Relaxed structures: Rb2Ag2ZrSe2Te2

One point defect at a time was put into Rb2Ag2ZrSe2Te2: Rb vacancy; Se-on-Ag antisite (site 2 of 2). The perfect cell has 36 atoms. Its lattice was held, and the atoms relaxed.

Rb2Ag2ZrSe2Te2 (C2), relaxed in r2SCAN:
{"group": "C2", "cell": {"a": 6.404, "b": 14.51, "c": 6.395, "beta": 91.67}, "sites": [["Ag", "2a", 0, 0.2377, 0], ["Ag", "2b", 0, 0.7391, 0.5], ["Rb", "4c", 0.2407, 0.0012, 0.7417], ["Se", "4c", 0.2228, 0.6337, 0.7765], ["Te", "4c", 0.2486, 0.3504, 0.7503], ["Zr", "2a", 0, 0.7376, 0]]}

Rb2Ag2ZrSe2Te2 (C2), relaxed in PBEsol:
{"group": "C2", "cell": {"a": 6.292, "b": 14.192, "c": 6.288, "beta": 91.79}, "sites": [["Ag", "2a", 0, 0.2375, 0], ["Ag", "2b", 0, 0.7389, 0.5], ["Rb", "4c", 0.2394, 0.0013, 0.743], ["Se", "4c", 0.2264, 0.6324, 0.7728], ["Te", "4c", 0.2445, 0.3517, 0.7467], ["Zr", "2a", 0, 0.7378, 0]]}

A neutral Rb vacancy in Rb2Ag2ZrSe2Te2 (C2), 36-atom cell, relaxed in r2SCAN:
35
Lattice="3.3801 7.2552 -6.3968 3.3801 -7.2552 -6.3968 -12.8081 0 0.0168" pbc="T T T"
Rb -1.37 -0.016 -11.036
Rb 5.437 0.191 -10.907
Ag -2.933 3.42 -9.591
Ag 3.42 3.535 -9.589
Rb 1.758 0.019 -8.065
Te -1.394 -2.222 -7.978
Te -7.76 -2.147 -7.993
Te -4.598 5.043 -8.002
Te 1.802 5.156 -7.956
Se -4.747 -5.324 -7.821
Se 1.659 -5.323 -7.829
Se -1.534 1.932 -7.824
Se -8.034 1.979 -7.83
Ag 3.392 -3.768 -6.453
Zr -6.201 -3.785 -6.409
Zr 0.192 -3.835 -6.39
Ag -6.242 3.411 -6.395
Zr -3.048 3.389 -6.403
Ag 0.157 3.467 -6.413
Zr 3.354 3.478 -6.389
Ag -3.014 -3.844 -6.348
Se -7.688 -5.281 -5.011
Se 1.896 1.958 -4.965
Se -1.258 -5.335 -4.934
Se -4.505 1.92 -4.939
Te -4.646 -2.208 -4.752
Te 1.742 -2.161 -4.82
Rb -1.508 -0.05 -4.828
Rb -7.706 0.051 -4.833
Te -7.84 5.063 -4.782
Te -1.51 5.072 -4.81
Ag -3.136 3.436 -3.194
Ag -9.505 3.464 -3.189
Rb -11.213 0.038 -1.682
Rb -4.828 0.003 -1.609

A neutral Rb vacancy in Rb2Ag2ZrSe2Te2 (C2), 36-atom cell, relaxed in PBEsol:
35
Lattice="3.3275 7.0962 -6.2929 3.3275 -7.0962 -6.2929 -12.5838 0 0.0297" pbc="T T T"
Rb -1.3 -0.005 -10.873
Rb 5.322 0.163 -10.761
Ag -2.862 3.358 -9.429
Ag 3.381 3.449 -9.43
Te -7.648 -2.087 -7.871
Te -1.391 -2.147 -7.867
Rb 1.732 0.017 -7.924
Te -4.531 4.957 -7.882
Te 1.755 5.055 -7.848
Se -4.637 -5.226 -7.703
Se 1.652 -5.228 -7.721
Se -7.85 1.918 -7.705
Se -1.485 1.866 -7.716
Zr -6.091 -3.7 -6.291
Zr 0.19 -3.745 -6.285
Ag 3.337 -3.704 -6.338
Ag -6.124 3.348 -6.27
Zr -2.985 3.32 -6.293
Ag 0.163 3.376 -6.307
Zr 3.307 3.404 -6.283
Ag -2.957 -3.76 -6.243
Se -7.565 -5.188 -4.884
Se 1.85 1.889 -4.866
Se -1.256 -5.234 -4.829
Se -4.441 1.86 -4.836
Te -4.538 -2.124 -4.66
Te 1.741 -2.096 -4.719
Rb -7.573 0.044 -4.741
Rb -1.454 -0.036 -4.739
Te -7.68 4.977 -4.66
Te -1.445 4.98 -4.708
Ag -9.342 3.381 -3.124
Ag -3.078 3.366 -3.14
Rb -11.021 0.032 -1.622
Rb -4.753 0.009 -1.582

A neutral Se-on-Ag antisite (site 2 of 2) in Rb2Ag2ZrSe2Te2 (C2), 36-atom cell, spin-polarized, relaxed in r2SCAN:
{"group": "C2", "cell": {"a": 14.47, "b": 14.51, "c": 12.808, "beta": 117.93}, "sites": [["Ag", "2b", 0, 0.0113, 0.5], ["Ag", "4c", 0.0122, 0.5087, 0.756], ["Ag", "4c", 0.242, 0.5275, 0.1274], ["Ag", "4c", 0.2494, 0.0178, 0.3764], ["Rb", "4c", 0.1136, 0.249, 0.9293], ["Rb", "4c", 0.1146, 0.7452, 0.1821], ["Rb", "4c", 0.1196, 0.7417, 0.6696], ["Rb", "4c", 0.1206, 0.2528, 0.429], ["Se", "2a", 0, 0.9394, 0], ["Se", "4c", 0.1293, 0.6141, 0.426], ["Se", "4c", 0.1398, 0.1218, 0.6749], ["Se", "4c", 0.1422, 0.1307, 0.1966], ["Se", "4c", 0.1553, 0.6171, 0.9269], ["Te", "4c", 0.1206, 0.4067, 0.1809], ["Te", "4c", 0.1278, 0.9009, 0.44], ["Te", "4c", 0.1354, 0.8954, 0.9112], ["Te", "4c", 0.1426, 0.3979, 0.7005], ["Zr", "4c", 0.223, 0.0124, 0.1174], ["Zr", "4c", 0.2464, 0.5146, 0.3741]]}

A neutral Se-on-Ag antisite (site 2 of 2) in Rb2Ag2ZrSe2Te2 (C2), 36-atom cell, spin-polarized, relaxed in PBEsol:
{"group": "C2", "cell": {"a": 14.237, "b": 14.192, "c": 12.584, "beta": 118.0}, "sites": [["Ag", "2b", 0, 0.0123, 0.5], ["Ag", "4c", 0.0114, 0.5095, 0.7555], ["Ag", "4c", 0.2428, 0.5269, 0.1269], ["Ag", "4c", 0.2499, 0.5178, 0.6232], ["Rb", "4c", 0.1133, 0.2473, 0.9274], ["Rb", "4c", 0.1152, 0.7447, 0.1801], ["Rb", "4c", 0.1198, 0.7424, 0.6687], ["Rb", "4c", 0.1219, 0.2534, 0.4299], ["Se", "2a", 0, 0.9415, 0], ["Se", "4c", 0.1283, 0.6157, 0.4267], ["Se", "4c", 0.1377, 0.123, 0.6764], ["Se", "4c", 0.1422, 0.1319, 0.197], ["Se", "4c", 0.1515, 0.6195, 0.9273], ["Te", "4c", 0.1188, 0.4052, 0.1782], ["Te", "4c", 0.1251, 0.9003, 0.4359], ["Te", "4c", 0.1363, 0.8925, 0.9104], ["Te", "4c", 0.139, 0.3967, 0.6964], ["Zr", "4c", 0.2254, 0.0118, 0.1176], ["Zr", "4c", 0.2468, 0.5143, 0.374]]}
